Relaxed structures: IrCo7Si8

In IrCo7Si8, one Co atom in 14 (site 3 of 3) was replaced by Mn or Fe. All runs used one cell of 32 atoms, in which the atoms and the lattice relaxed.

IrCo7Si8 (R3), relaxed in r2SCAN:
{"group": "R3", "cell": {"a": 6.272, "c": 15.383}, "sites": [["Co", "3a", 0, 0, 0.927], ["Co", "9b", 0.0254, 0.2604, 0.1918], ["Co", "9b", 0.032, 0.2651, 0.6908], ["Ir", "3a", 0, 0, 0.4283], ["Si", "3a", 0, 0, 0.0787], ["Si", "3a", 0, 0, 0.5836], ["Si", "9b", 0.0977, 0.7077, 0.971], ["Si", "9b", 0.1094, 0.7011, 0.4738]]}

IrCo7Si8 (R3), relaxed in PBEsol:
{"group": "R3", "cell": {"a": 6.273, "c": 15.385}, "sites": [["Co", "3a", 0, 0, 0.9269], ["Co", "9b", 0.0259, 0.261, 0.1918], ["Co", "9b", 0.0317, 0.2651, 0.6909], ["Ir", "3a", 0, 0, 0.4282], ["Si", "3a", 0, 0, 0.0788], ["Si", "3a", 0, 0, 0.5837], ["Si", "9b", 0.0983, 0.7083, 0.971], ["Si", "9b", 0.109, 0.7012, 0.4738]]}

Mn substituting for Co (site 3 of 3) in IrCo7Si8 (R3), 1 in 14, relaxed in r2SCAN:
32
Lattice="-6.287 -0.0002 -0.0009 3.1433 -5.4332 -0.0031 3.1449 -1.8044 10.2726" pbc="T T T"
Si 1.008 -4.9 0.442
Si -1.621 -3.832 0.445
Si 0.604 -2.108 0.455
Co 3.136 -5.425 1.127
Si -3.145 -1.807 1.272
Co -0.671 -5.033 2.17
Co 1.553 -3.485 2.179
Co -0.899 -2.338 2.184
Si 1.625 -5.617 2.97
Si -2.552 -4.026 2.971
Si 0.917 -1.213 2.974
Ir -3.149 -1.806 3.652
Si -0.005 -3.63 3.913
Co -1.582 -5.257 4.761
Co 2.213 -4.164 4.755
Co -0.644 -1.448 4.758
Si 0.608 -5.754 5.586
Si -2.14 -3.086 5.572
Si 1.543 -2.024 5.574
Co 0.031 -3.616 6.23
Si 3.133 -5.445 6.404
Co -0.885 -5.968 7.334
Co 2.466 -3.204 7.308
Mn -1.576 -1.712 7.343
Si 0.94 -4.848 8.106
Si -1.501 -3.824 8.108
Si 0.597 -2.216 8.114
Ir 3.166 -5.428 8.799
Si -3.146 -1.802 9.068
Co -0.649 -5.038 9.904
Co 1.569 -3.445 9.901
Co -0.925 -2.307 9.92

Mn substituting for Co (site 3 of 3) in IrCo7Si8 (R3), 1 in 14, relaxed in PBEsol:
32
Lattice="-6.2876 0.0005 -0.0005 3.1442 -5.4333 -0.0036 3.1448 -1.8041 10.274" pbc="T T T"
Si 1.011 -4.897 0.443
Si -1.617 -3.836 0.443
Si 0.601 -2.109 0.453
Co 3.137 -5.425 1.125
Si -3.146 -1.807 1.271
Co -0.669 -5.034 2.174
Co 1.556 -3.483 2.181
Co -0.901 -2.338 2.184
Si 1.625 -5.618 2.971
Si -2.551 -4.021 2.971
Si 0.919 -1.213 2.975
Ir -3.149 -1.803 3.653
Si -0.003 -3.628 3.913
Co -1.58 -5.259 4.762
Co 2.218 -4.159 4.756
Co -0.645 -1.446 4.754
Si 0.606 -5.753 5.589
Si -2.139 -3.081 5.575
Si 1.544 -2.027 5.576
Co 0.028 -3.617 6.227
Si 3.132 -5.447 6.406
Co -0.893 -5.966 7.334
Co 2.465 -3.207 7.313
Mn -1.576 -1.706 7.345
Si 0.943 -4.85 8.105
Si -1.505 -3.823 8.108
Si 0.594 -2.213 8.113
Ir 3.165 -5.428 8.805
Si -3.145 -1.802 9.066
Co -0.651 -5.038 9.904
Co 1.569 -3.448 9.902
Co -0.922 -2.308 9.922

Fe substituting for Co (site 3 of 3) in IrCo7Si8 (R3), 1 in 14, relaxed in r2SCAN:
32
Lattice="-6.2776 0.0012 0.0007 3.1398 -5.4282 -0.0039 3.138 -1.8031 10.263" pbc="T T T"
Si 1.004 -4.896 0.443
Si -1.613 -3.833 0.444
Si 0.607 -2.11 0.448
Co 3.135 -5.422 1.121
Si -3.139 -1.806 1.274
Co -0.661 -5.028 2.172
Co 1.554 -3.48 2.178
Co -0.898 -2.34 2.176
Si 1.626 -5.612 2.967
Si -2.544 -4.022 2.969
Si 0.916 -1.211 2.97
Ir -3.141 -1.803 3.659
Si -0.002 -3.621 3.916
Co -1.577 -5.252 4.759
Co 2.213 -4.158 4.754
Co -0.634 -1.439 4.753
Si 0.613 -5.745 5.583
Si -2.137 -3.077 5.575
Si 1.533 -2.028 5.57
Co 0.014 -3.619 6.243
Si 3.131 -5.436 6.404
Co -0.894 -5.961 7.315
Co 2.469 -3.206 7.305
Fe -1.584 -1.691 7.332
Si 0.928 -4.842 8.097
Si -1.505 -3.809 8.098
Si 0.589 -2.211 8.1
Ir 3.148 -5.421 8.795
Si -3.141 -1.798 9.054
Co -0.64 -5.04 9.892
Co 1.563 -3.438 9.889
Co -0.929 -2.325 9.9

Fe substituting for Co (site 3 of 3) in IrCo7Si8 (R3), 1 in 14, relaxed in PBEsol:
32
Lattice="-6.2789 0.0012 0.0004 3.1405 -5.4292 -0.0037 3.1392 -1.8034 10.2637" pbc="T T T"
Si 1.006 -4.893 0.442
Si -1.61 -3.838 0.443
Si 0.604 -2.111 0.447
Co 3.137 -5.424 1.12
Si -3.14 -1.806 1.273
Co -0.66 -5.03 2.175
Co 1.556 -3.479 2.18
Co -0.899 -2.34 2.178
Si 1.625 -5.614 2.968
Si -2.544 -4.02 2.97
Si 0.919 -1.213 2.97
Ir -3.141 -1.803 3.659
Si -0.001 -3.622 3.915
Co -0.636 -1.439 4.75
Co -1.576 -5.256 4.759
Co 2.216 -4.156 4.756
Si 0.609 -5.746 5.585
Si -2.136 -3.074 5.578
Si 1.535 -2.032 5.572
Co 0.013 -3.62 6.239
Si 3.13 -5.439 6.406
Co -0.902 -5.959 7.316
Co 2.468 -3.212 7.309
Fe -1.581 -1.686 7.33
Si 0.931 -4.846 8.096
Si -1.509 -3.809 8.098
Si 0.588 -2.207 8.099
Ir 3.15 -5.42 8.801
Si -3.139 -1.799 9.05
Co -0.64 -5.042 9.891
Co 1.564 -3.442 9.889
Co -0.926 -2.326 9.901
